Relaxed structures: CrCuAl

Films of CrCuAl were cut with (001), (100), (110) or (101) faces. Each has the bulk's composition, and bare surfaces. The in-plane lattice was held at the bulk's, and all atoms relaxed.

CrCuAl (P4/nmm), relaxed in PBEsol:
{"group": "P4/nmm", "origin": 2, "cell": {"a": 2.939, "c": 8.454}, "sites": [["Al", "2c", 0.25, 0.25, 0.2516], ["Cr", "2c", 0.25, 0.25, 0.9327], ["Cu", "2c", 0.25, 0.25, 0.5842]]}

CrCuAl (P4/nmm), relaxed in r2SCAN+rVV10:
{"group": "P4/nmm", "origin": 2, "cell": {"a": 2.937, "c": 8.489}, "sites": [["Al", "2c", 0.25, 0.25, 0.252], ["Cr", "2c", 0.25, 0.25, 0.9325], ["Cu", "2c", 0.25, 0.25, 0.5837]]}

The (001) surface of CrCuAl (P4/nmm), 8.4 Å film, relaxed in r2SCAN:
6
Lattice="2.9425 0 0 0 2.9425 0 0 0 20.023" pbc="T T F"
Cu 0 1.471 6.48
Al 1.471 0 7.826
Cr 0 1.471 9.46
Cr 1.471 0 10.563
Al 0 1.471 12.197
Cu 1.471 0 13.543

The (001) surface of CrCuAl (P4/nmm), 8.4 Å film, relaxed in PBEsol:
6
Lattice="2.9394 0 0 0 2.9394 0 0 0 20.023" pbc="T T F"
Cu 0 1.47 6.507
Al 1.47 0 7.841
Cr 0 1.47 9.468
Cr 1.47 0 10.555
Al 0 1.47 12.182
Cu 1.47 0 13.516

The (001) surface of CrCuAl (P4/nmm), 8.4 Å film, relaxed in r2SCAN+rVV10:
6
Lattice="2.9365 0 0 0 2.9365 0 0 0 20.023" pbc="T T F"
Cu 0 1.468 6.481
Al 1.468 0 7.828
Cr 0 1.468 9.46
Cr 1.468 0 10.563
Al 0 1.468 12.195
Cu 1.468 0 13.542

The (100) surface of CrCuAl (P4/nmm), 8.8 Å film, relaxed in r2SCAN:
18
Lattice="2.9425 0 0 0 8.5142 0 0 0 20.3543" pbc="T T F"
Al 0 2.256 6.454
Cu 0 4.929 6.567
Cr 0 8.134 6.668
Cr 1.471 0.604 7.921
Al 1.471 6.384 7.934
Cu 1.471 3.515 7.962
Cu 0 4.943 9.404
Al 0 2.178 9.495
Cr 0 7.928 9.453
Cr 1.471 0.586 10.901
Al 1.471 6.337 10.859
Cu 1.471 3.571 10.95
Al 0 2.13 12.42
Cu 0 4.999 12.392
Cr 0 7.911 12.433
Cr 1.471 0.38 13.687
Cu 1.471 3.586 13.787
Al 1.471 6.258 13.9

The (100) surface of CrCuAl (P4/nmm), 8.8 Å film, relaxed in PBEsol:
18
Lattice="2.9394 0 0 0 8.4545 0 0 0 20.3543" pbc="T T F"
Al 0 2.256 6.419
Cu 0 4.912 6.553
Cr 0 8.085 6.684
Cr 1.47 0.615 7.916
Al 1.47 6.341 7.934
Cu 1.47 3.494 7.952
Cu 0 4.907 9.404
Al 0 2.168 9.491
Cr 0 7.88 9.463
Cr 1.47 0.575 10.892
Al 1.47 6.286 10.863
Cu 1.47 3.547 10.951
Al 0 2.113 12.42
Cu 0 4.961 12.403
Cr 0 7.839 12.438
Cr 1.47 0.369 13.67
Cu 1.47 3.542 13.801
Al 1.47 6.198 13.935

The (100) surface of CrCuAl (P4/nmm), 8.8 Å film, relaxed in r2SCAN+rVV10:
18
Lattice="2.9365 0 0 0 8.4898 0 0 0 20.3543" pbc="T T F"
Al 0 2.252 6.451
Cu 0 4.919 6.566
Cr 0 8.105 6.669
Cr 1.468 0.603 7.923
Al 1.468 6.361 7.941
Cu 1.468 3.509 7.964
Cu 0 4.927 9.408
Al 0 2.173 9.493
Cr 0 7.904 9.454
Cr 1.468 0.586 10.9
Cu 1.468 3.563 10.947
Al 1.468 6.316 10.861
Al 0 2.128 12.413
Cu 0 4.981 12.391
Cr 0 7.887 12.431
Cr 1.468 0.385 13.685
Cu 1.468 3.571 13.788
Al 1.468 6.238 13.904

The (110) surface of CrCuAl (P4/nmm), 8.3 Å film, relaxed in r2SCAN:
24
Lattice="8.5142 0 0 0 4.1613 0 0 0 19.2403" pbc="T T F"
Al 6.362 1.04 6.341
Al 2.152 3.121 6.341
Cu 3.497 1.04 6.531
Cu 5.017 3.121 6.531
Cr 0.557 1.04 6.604
Cr 7.957 3.121 6.604
Cu 4.983 1.04 8.541
Cr 7.95 1.04 8.515
Cr 0.564 3.121 8.515
Cu 3.532 3.121 8.541
Al 2.148 1.04 8.617
Al 6.367 3.121 8.617
Al 6.367 1.04 10.624
Al 2.148 3.121 10.624
Cr 0.564 1.04 10.725
Cu 3.532 1.04 10.699
Cu 4.983 3.121 10.699
Cr 7.95 3.121 10.725
Cr 7.957 1.04 12.636
Cr 0.557 3.121 12.636
Cu 5.017 1.04 12.71
Cu 3.497 3.121 12.71
Al 2.152 1.04 12.9
Al 6.362 3.121 12.9

The (110) surface of CrCuAl (P4/nmm), 8.3 Å film, relaxed in PBEsol:
24
Lattice="8.4545 0 0 0 4.1569 0 0 0 19.2403" pbc="T T F"
Al 6.318 1.039 6.318
Al 2.137 3.118 6.318
Cu 3.473 1.039 6.527
Cu 4.981 3.118 6.527
Cr 0.55 1.039 6.618
Cr 7.905 3.118 6.618
Cu 4.947 1.039 8.533
Cr 7.896 1.039 8.512
Cr 0.559 3.118 8.512
Cu 3.507 3.118 8.533
Al 2.14 1.039 8.621
Al 6.314 3.118 8.621
Al 6.314 1.039 10.62
Al 2.14 3.118 10.62
Cr 0.559 1.039 10.728
Cu 3.507 1.039 10.708
Cu 4.947 3.118 10.708
Cr 7.896 3.118 10.728
Cr 7.905 1.039 12.622
Cr 0.55 3.118 12.622
Cu 4.981 1.039 12.714
Cu 3.473 3.118 12.714
Al 2.137 1.039 12.923
Al 6.318 3.118 12.923

The (110) surface of CrCuAl (P4/nmm), 8.3 Å film, relaxed in r2SCAN+rVV10:
24
Lattice="8.4898 0 0 0 4.1528 0 0 0 19.2403" pbc="T T F"
Al 6.341 1.038 6.338
Al 2.149 3.115 6.338
Cu 3.49 1.038 6.537
Cu 5 3.115 6.537
Cr 0.557 1.038 6.607
Cr 7.932 3.115 6.607
Cu 4.967 1.038 8.543
Cr 7.926 1.038 8.517
Cr 0.564 3.115 8.517
Cu 3.523 3.115 8.543
Al 2.144 1.038 8.619
Al 6.346 3.115 8.619
Al 6.346 1.038 10.621
Al 2.144 3.115 10.621
Cr 0.564 1.038 10.723
Cu 3.523 1.038 10.697
Cu 4.967 3.115 10.697
Cr 7.926 3.115 10.723
Cr 7.932 1.038 12.633
Cr 0.557 3.115 12.633
Cu 5 1.038 12.703
Cu 3.49 3.115 12.703
Al 2.149 1.038 12.902
Al 6.341 3.115 12.902

The (101) surface of CrCuAl (P4/nmm), 8.3 Å film, relaxed in r2SCAN:
18
Lattice="9.0083 0 0 0 2.9425 0 0 0 20.4124" pbc="T T F"
Cu 2.995 0 6.526
Cr 7.583 1.471 6.818
Al 1.159 1.471 7.296
Al 5.525 0 7.394
Cr 8.177 0 8.289
Cu 3.717 1.471 8.318
Cu 1.862 0 9.265
Cr 6.521 1.471 9.365
Al 4.511 0 10.136
Al 0.109 1.471 10.276
Cr 7.108 0 11.048
Cu 2.759 1.471 11.147
Cu 0.903 0 12.095
Cr 5.452 1.471 12.123
Al 8.104 1.471 13.018
Al 3.462 0 13.117
Cr 6.046 0 13.594
Cu 1.626 1.471 13.886

The (101) surface of CrCuAl (P4/nmm), 8.3 Å film, relaxed in PBEsol:
18
Lattice="8.9509 0 0 0 2.9394 0 0 0 20.4124" pbc="T T F"
Cu 3.019 0 6.506
Cr 7.557 1.47 6.846
Al 1.187 1.47 7.284
Al 5.506 0 7.388
Cr 8.152 0 8.295
Cu 3.703 1.47 8.314
Cu 1.859 0 9.259
Cr 6.485 1.47 9.374
Al 4.474 0 10.134
Al 0.117 1.47 10.278
Cr 7.057 0 11.038
Cu 2.732 1.47 11.153
Cu 0.888 0 12.098
Cr 5.39 1.47 12.117
Al 8.036 1.47 13.024
Al 3.404 0 13.128
Cr 5.985 0 13.566
Cu 1.572 1.47 13.906

The (101) surface of CrCuAl (P4/nmm), 8.3 Å film, relaxed in r2SCAN+rVV10:
18
Lattice="8.9833 0 0 0 2.9365 0 0 0 20.4124" pbc="T T F"
Cu 2.996 0 6.529
Cr 7.565 1.468 6.818
Al 1.161 1.468 7.299
Al 5.509 0 7.394
Cr 8.155 0 8.293
Cu 3.705 1.468 8.324
Cu 1.859 0 9.268
Cr 6.502 1.468 9.364
Al 4.498 0 10.138
Al 0.11 1.468 10.275
Cr 7.089 0 11.049
Cu 2.749 1.468 11.145
Cu 0.903 0 12.088
Cr 5.436 1.468 12.12
Al 8.083 1.468 13.019
Al 3.448 0 13.113
Cr 6.026 0 13.594
Cu 1.612 1.468 13.883
